Computed properties of Cs2TlInCl4 (P2/m)

This crystal was built from K2TlInBr4 (P2/m) by replacing K by Cs, then replacing Br by Cl.

Structure relaxed by HSE06 in our DFT code. Also run on that structure: MS2 (VASP). Relaxed separately: r2SCAN (our DFT code) and the machine-learned potential PET-OMat-S.

Computing times, on virtual CPUs of a shared Intel Xeon server
Method | k-points | One run
HSE06 (our DFT code) | 3×5×3 | 69 s on 2 CPUs
r2SCAN (our DFT code) | 3×5×3 | 96 s on 1 CPU
MS2 (VASP) | 3×5×3 | not given
mTASK (VASP) | 3×5×3 | not given
DD-r2SCANH (our DFT code) | 2×3×2 | 2.1 min on 1 CPU
PET-OMat-S | n/a | under 1 s on 1 CPU
One run is the wall time to compute the 8-atom cell from scratch, at fixed geometry with those k-points, plus any analysis of its bands, orbitals and charges, which differs between methods. One run of DD-r2SCANH (our DFT code) leaves out the run for its permittivity.

Spin-orbit coupling is left out of the properties listed below, though the crystal holds Tl.

data_Cs2TlInCl4
_symmetry_space_group_name_H-M 'P2/m'
_symmetry_Int_Tables_number 10
_cell_length_a 8.263
_cell_length_b 4.79
_cell_length_c 8.295
_cell_angle_alpha 90
_cell_angle_beta 109.55
_cell_angle_gamma 90
loop_
_atom_site_label
_atom_site_fract_x
_atom_site_fract_y
_atom_site_fract_z
Cs1 0 0 0
Cs2 0 0.5 0.5
Cl1 0.7303 0 0.2442
Cl2 0.2702 0.5 0.2575
In1 0.5 0 0.5
Tl1 0.5 0.5 0

Cs has 6 Cl at 3.47 to 3.48 Å; Tl has 6 Cl at 3.30 Å; In has 6 Cl at 3.29 Å.

Band gap (eV): HSE06 gives 3.80, r2SCAN gives 3.14, MS2 gives 3.15
Formation energy (eV/atom): HSE06 gives −1.513, r2SCAN gives −1.632, PET-OMat-S gives −1.584
Volume per atom (Å³): HSE06 gives 38.67, r2SCAN gives 37.64, PET-OMat-S gives 39.02
Bulk modulus (GPa): PET-OMat-S gives 15
Harmonic-mean electron mass (m_e): r2SCAN gives 0.512
Shear modulus (GPa): PET-OMat-S gives 6
Debye temperature from elasticity (K): PET-OMat-S gives 125

In HSE06 the gap is indirect. mTASK in the program VASP disagrees on the harmonic-mean electron mass, giving 0.798 m_e. LDA in the program GPAW disagrees on the volume per atom, giving 33.55 Å³.

At 0 K, HSE06 finds a vibration that is very soft or unstable.